Relaxed structures: Hg3S2Se

Films of Hg3S2Se with (010) faces were cut to different thicknesses. Each has the bulk's composition, and bare surfaces. Indices refer to the conventional cell of the ordered crystal (Cc). On the cubic axes of the simpler crystal in which S and Se aren't told apart, (010) is of the type {110}. The in-plane lattice was held at the bulk's, and all atoms relaxed.

Hg3S2Se (Cc), relaxed in r2SCAN+D3(BJ)-ATM:
{"group": "Cc", "cell": {"a": 7.331, "b": 12.713, "c": 7.327, "beta": 109.41}, "sites": [["Hg", "4a", 0.0001, 0.0824, 0.9986], ["Hg", "4a", 0.0128, 0.244, 0.5014], ["Hg", "4a", 0.0141, 0.4097, 0.0128], ["S", "4a", 0.3833, 0.2532, 0.6301], ["S", "4a", 0.3839, 0.4172, 0.1286], ["Se", "4a", 0.3845, 0.0845, 0.1285]]}

The (010) surface of Hg3S2Se (Cc), 6.3 Å film, relaxed in r2SCAN:
12
Lattice="7.3578 -0.0007 0 -2.4477 6.9421 0 0 0 17.2396" pbc="T T F"
Se 4.896 4.276 6.247
S 2.404 0.836 6.428
Hg -2.253 6.759 6.948
Hg 2.622 3.259 6.954
Hg 3.481 0.072 8.629
S 5.977 0.91 8.616
Hg 5.936 3.542 8.61
S 1.074 4.381 8.624
Hg 2.65 3.288 10.292
Hg -2.281 6.731 10.285
S 4.859 4.307 10.811
Se 2.441 0.805 10.993

The (010) surface of Hg3S2Se (Cc), 6.3 Å film, relaxed in PBEsol:
12
Lattice="7.2931 -0.0001 0 -2.4255 6.8826 0 0 0 17.2396" pbc="T T F"
Se 4.854 4.24 6.269
S 2.386 0.828 6.438
Hg 2.597 3.227 6.98
Hg -2.229 6.705 6.973
Hg 3.454 0.069 8.625
S 5.917 0.908 8.615
Hg 5.888 3.51 8.615
S 1.058 4.349 8.624
Hg 2.63 3.263 10.267
Hg -2.262 6.669 10.26
S 4.82 4.269 10.801
Se 2.42 0.798 10.971

The (010) surface of Hg3S2Se (Cc), 6.3 Å film, relaxed in r2SCAN+D3(BJ)-ATM:
12
Lattice="7.3273 0.0004 0 -2.4365 6.914 0 0 0 17.2396" pbc="T T F"
Se 4.886 4.254 6.244
S 2.401 0.828 6.423
Hg 2.61 3.248 6.955
Hg -2.247 6.734 6.951
Hg 3.459 0.078 8.629
S 5.951 0.908 8.618
Hg 5.905 3.535 8.611
S 1.069 4.365 8.622
Hg 2.635 3.278 10.289
Hg -2.272 6.705 10.285
S 4.846 4.285 10.817
Se 2.44 0.797 10.996

The (010) surface of Hg3S2Se (Cc), 12.7 Å film, relaxed in r2SCAN:
24
Lattice="7.3578 -0.0007 0 -2.4477 6.9421 0 0 0 23.5661" pbc="T T F"
S 2.367 0.874 6.337
Se 4.836 4.3 6.251
Hg -2.196 6.737 7.117
Hg 2.64 3.219 7.172
Hg 1.283 6.824 8.178
Hg 6.161 3.388 8.309
S 6.028 0.858 8.729
S 1.129 4.354 8.791
Se 2.361 0.878 10.517
S 4.813 4.337 10.559
Hg 4.83 6.866 10.977
Hg 2.467 3.472 11.079
Hg -1.212 3.472 12.487
Hg 1.151 6.866 12.59
Se 6.04 0.878 13.049
S 1.134 4.337 13.007
S 2.349 0.859 14.837
S 4.808 4.354 14.775
Hg 2.482 3.388 15.257
Hg -2.396 6.825 15.388
Hg -1.039 3.219 16.394
Hg 1.483 6.737 16.449
S 6.045 0.874 17.229
Se 1.157 4.3 17.315

The (010) surface of Hg3S2Se (Cc), 12.7 Å film, relaxed in PBEsol:
24
Lattice="7.2931 -0.0001 0 -2.4255 6.8826 0 0 0 23.5661" pbc="T T F"
Se 4.823 4.242 6.299
S 2.37 0.85 6.372
Hg -2.163 6.673 7.113
Hg 2.623 3.183 7.167
Hg 1.239 6.798 8.287
Hg 6.047 3.397 8.444
S 5.986 0.852 8.716
S 1.122 4.309 8.779
Se 2.373 0.846 10.569
S 4.795 4.285 10.617
Hg 4.774 6.822 10.867
Hg 2.411 3.459 10.955
Hg 6.057 3.459 12.611
Hg 1.127 6.822 12.699
S 1.148 4.285 12.949
Se 6.019 0.846 12.997
S 2.339 0.852 14.85
S 4.769 4.309 14.787
Hg 2.4 3.397 15.122
Hg 4.885 6.798 15.279
Hg -1.023 3.184 16.399
Hg 1.483 6.673 16.453
S 6.017 0.85 17.194
Se 1.177 4.242 17.267

The (010) surface of Hg3S2Se (Cc), 12.7 Å film, relaxed in r2SCAN+D3(BJ)-ATM:
24
Lattice="7.3273 0.0004 0 -2.4365 6.914 0 0 0 23.5661" pbc="T T F"
S 2.355 0.872 6.348
Se 4.818 4.283 6.263
Hg -2.189 6.711 7.148
Hg 2.63 3.208 7.202
Hg 1.28 6.794 8.183
Hg -1.187 3.37 8.314
S 5.999 0.856 8.76
S 1.124 4.338 8.82
Se 2.346 0.88 10.508
S 4.791 4.323 10.553
Hg 4.815 6.836 11.002
Hg 2.462 3.458 11.099
Hg -1.202 3.458 12.467
Hg 1.152 6.836 12.564
S 1.127 4.323 13.013
Se 6.01 0.88 13.058
S 4.788 4.338 14.746
S 2.336 0.856 14.806
Hg 2.477 3.371 15.252
Hg -2.383 6.794 15.383
Hg -1.034 3.208 16.364
Hg 1.474 6.712 16.418
S 6.019 0.872 17.218
Se 1.155 4.283 17.303

The (010) surface of Hg3S2Se (Cc), 19.0 Å film, relaxed in r2SCAN:
36
Lattice="7.3578 -0.0007 0 -2.4477 6.9421 0 0 0 29.8925" pbc="T T F"
Se 4.899 4.252 6.222
S 2.427 0.831 6.297
Hg -2.152 6.705 7.019
Hg 2.668 3.195 7.071
Hg 1.28 6.845 8.231
Hg 6.089 3.429 8.419
S 6.068 0.847 8.633
S 1.153 4.326 8.683
Se 2.447 0.815 10.579
S 4.868 4.297 10.615
Hg 2.45 3.456 10.839
Hg 4.866 6.862 10.776
Hg 6.083 3.514 12.724
S 1.164 4.327 12.838
Se 6.055 0.848 12.883
Hg 1.07 6.911 12.85
Hg 2.457 3.399 14.863
S 4.863 4.304 14.891
S 2.408 0.833 15.002
Hg 4.912 6.869 15.03
Hg 5.973 3.439 17.042
Se 1.153 4.319 17.01
S 6.067 0.856 17.054
Hg 3.628 0.043 17.169
Hg 2.411 3.391 19.117
Hg 4.905 6.927 19.054
S 2.413 0.826 19.277
Se 4.902 4.286 19.314
S 6.056 0.855 21.21
S 1.165 4.319 21.259
Hg 1.187 6.901 21.473
Hg -1.175 3.374 21.662
Hg -2.235 6.666 22.822
Hg 2.75 3.233 22.874
S 4.882 4.301 23.595
Se 2.444 0.782 23.671

The (010) surface of Hg3S2Se (Cc), 19.0 Å film, relaxed in PBEsol:
36
Lattice="7.2931 -0.0001 0 -2.4255 6.8826 0 0 0 29.8925" pbc="T T F"
Se 4.866 4.211 6.299
S 2.406 0.824 6.373
Hg 2.648 3.169 7.123
Hg -2.138 6.651 7.073
Hg 1.237 6.809 8.343
Hg 6.021 3.408 8.51
S 6.011 0.844 8.674
S 1.134 4.292 8.725
Se 2.429 0.806 10.64
S 4.831 4.255 10.671
Hg 2.42 3.442 10.832
Hg 4.813 6.801 10.761
Hg 6.037 3.48 12.769
S 1.161 4.281 12.849
Se 6.018 0.835 12.89
Hg 1.092 6.832 12.889
Hg 2.436 3.37 14.863
S 4.822 4.267 14.895
S 2.388 0.826 14.997
Hg 4.87 6.811 15.03
S 6.021 0.84 17.043
Hg 5.952 3.39 17.004
Se 1.158 4.276 17.003
Hg 3.603 0.039 17.123
Hg 7.279 0.001 19.061
Hg 2.38 3.359 19.131
S 2.398 0.814 19.221
Se 4.863 4.247 19.252
S 5.993 0.851 21.167
S 1.152 4.285 21.219
Hg 1.161 6.849 21.382
Hg 6.096 3.367 21.549
Hg 2.721 3.21 22.82
Hg -2.211 6.61 22.77
S 4.84 4.266 23.52
Se 2.433 0.77 23.593

The (010) surface of Hg3S2Se (Cc), 19.0 Å film, relaxed in r2SCAN+D3(BJ)-ATM:
36
Lattice="7.3273 0.0004 0 -2.4365 6.914 0 0 0 29.8925" pbc="T T F"
Se 4.879 4.235 6.244
S 2.414 0.831 6.319
Hg 2.656 3.186 7.103
Hg -2.15 6.682 7.053
Hg 1.274 6.818 8.251
Hg 6.066 3.413 8.436
S 6.045 0.842 8.665
S 1.145 4.311 8.716
Se 2.438 0.81 10.59
S 4.853 4.279 10.628
Hg 4.846 6.833 10.801
Hg 2.446 3.442 10.862
Hg 6.063 3.5 12.726
S 1.161 4.312 12.849
Se 6.027 0.847 12.899
Hg 1.063 6.884 12.856
Hg 2.453 3.382 14.863
S 4.847 4.286 14.887
S 2.402 0.829 15.005
Hg 4.898 6.84 15.03
S 6.042 0.855 17.043
Hg 5.945 3.427 17.036
Se 1.145 4.304 16.994
Hg 3.617 0.043 17.166
Hg 4.891 6.899 19.031
Hg 2.4 3.376 19.091
S 2.408 0.822 19.265
Se 4.883 4.267 19.302
S 6.026 0.855 21.176
S 1.163 4.299 21.228
Hg 1.184 6.869 21.456
Hg -1.171 3.361 21.641
Hg 2.732 3.225 22.84
Hg -2.226 6.642 22.79
Se 2.434 0.778 23.649
S 4.86 4.288 23.573
